Relaxed structures: MgF2

Films of MgF2 with (001) faces were cut to different thicknesses. Each has the bulk's composition, and bare surfaces. The in-plane lattice was held at the bulk's, and all atoms relaxed.

The (001) surface of MgF2 (Pa-3), 4.9 Å film, relaxed in r2SCAN (VASP):
12
Lattice="4.9178 0 0 0 4.9178 0 0 0 17.0481" pbc="T T F"
F 4.097 1.584 6.604
F 3.279 4.043 6.604
Mg 4.75 0.018 7.4
Mg 2.626 2.477 7.4
F 1.595 0.857 7.921
F 0.864 3.316 7.921
F 4.054 0.857 9.128
F 3.323 3.316 9.128
Mg 2.291 0.018 9.648
Mg 0.168 2.477 9.648
F 1.639 1.584 10.444
F 0.82 4.043 10.444

The (001) surface of MgF2 (Pa-3), 4.9 Å film, relaxed in PBEsol (VASP):
12
Lattice="4.9402 0 0 0 4.9402 0 0 0 17.0481" pbc="T T F"
F 4.116 1.587 6.591
F 3.294 4.057 6.591
Mg 4.763 0.015 7.399
Mg 2.648 2.485 7.399
F 1.594 0.868 7.918
F 0.877 3.338 7.918
F 4.064 0.868 9.13
F 3.347 3.338 9.13
Mg 2.293 0.015 9.649
Mg 0.178 2.485 9.649
F 1.646 1.587 10.457
F 0.824 4.057 10.457

The (001) surface of MgF2 (Pa-3), 7.4 Å film, relaxed in r2SCAN (VASP):
18
Lattice="4.9178 0 0 0 4.9178 0 0 0 19.5183" pbc="T T F"
F 4.088 1.491 6.566
F 3.289 3.95 6.566
Mg 2.599 2.393 7.367
Mg 4.777 4.852 7.367
F 1.65 0.749 7.984
F 0.809 3.208 7.984
F 4.113 0.788 9.064
F 3.264 3.247 9.064
Mg 2.459 0 9.759
Mg 0 2.459 9.759
F 1.654 1.671 10.455
F 0.805 4.13 10.455
F 4.108 1.71 11.534
F 3.268 4.169 11.534
Mg 0.14 0.066 12.151
Mg 2.318 2.524 12.151
F 1.629 0.968 12.952
F 0.83 3.427 12.952

The (001) surface of MgF2 (Pa-3), 7.4 Å film, relaxed in PBEsol (VASP):
18
Lattice="4.9402 0 0 0 4.9402 0 0 0 19.5183" pbc="T T F"
F 4.105 1.486 6.546
F 3.306 3.956 6.546
Mg 2.618 2.396 7.358
Mg 4.792 4.866 7.358
F 1.653 0.751 7.977
F 0.817 3.221 7.977
F 4.127 0.795 9.059
F 3.284 3.265 9.059
Mg 2.47 0 9.759
Mg 0 2.47 9.759
F 1.657 1.675 10.459
F 0.813 4.145 10.459
F 4.123 1.719 11.542
F 3.287 4.189 11.542
Mg 0.148 0.074 12.16
Mg 2.322 2.545 12.16
F 1.635 0.985 12.972
F 0.836 3.455 12.972

The (001) surface of MgF2 (Pa-3), 9.9 Å film, relaxed in r2SCAN (VASP):
24
Lattice="4.9178 0 0 0 4.9178 0 0 0 21.9884" pbc="T T F"
F 4.099 1.537 6.562
F 3.277 3.996 6.562
Mg 2.616 2.432 7.376
Mg 4.76 4.891 7.376
F 1.627 0.81 8.008
F 0.832 3.269 8.008
F 4.086 0.837 9.05
F 3.29 3.296 9.05
Mg 2.417 0.028 9.752
Mg 0.042 2.486 9.752
F 1.713 1.733 10.508
F 0.746 4.192 10.508
F 4.172 1.733 11.48
F 3.205 4.192 11.48
Mg 4.876 0.028 12.237
Mg 2.5 2.486 12.237
F 1.627 0.837 12.939
F 0.831 3.296 12.939
F 4.086 0.81 13.981
F 3.291 3.269 13.981
Mg 0.158 2.432 14.612
Mg 2.301 4.891 14.612
F 1.64 1.537 15.427
F 0.819 3.996 15.427

The (001) surface of MgF2 (Pa-3), 9.9 Å film, relaxed in PBEsol (VASP):
24
Lattice="4.9402 0 0 0 4.9402 0 0 0 21.9884" pbc="T T F"
F 4.117 1.533 6.536
F 3.293 4.003 6.536
Mg 2.638 2.436 7.364
Mg 4.773 4.906 7.364
F 1.627 0.817 7.998
F 0.843 3.287 7.998
F 4.096 0.851 9.039
F 3.314 3.321 9.039
Mg 2.424 0.03 9.745
Mg 0.046 2.5 9.745
F 1.722 1.744 10.508
F 0.748 4.214 10.508
F 4.192 1.744 11.481
F 3.218 4.214 11.481
Mg 4.894 0.03 12.243
Mg 2.516 2.5 12.243
F 1.626 0.851 12.95
F 0.844 3.321 12.95
F 4.097 0.817 13.991
F 3.313 3.287 13.991
Mg 0.168 2.436 14.624
Mg 2.302 4.906 14.624
F 1.647 1.533 15.452
F 0.823 4.003 15.452
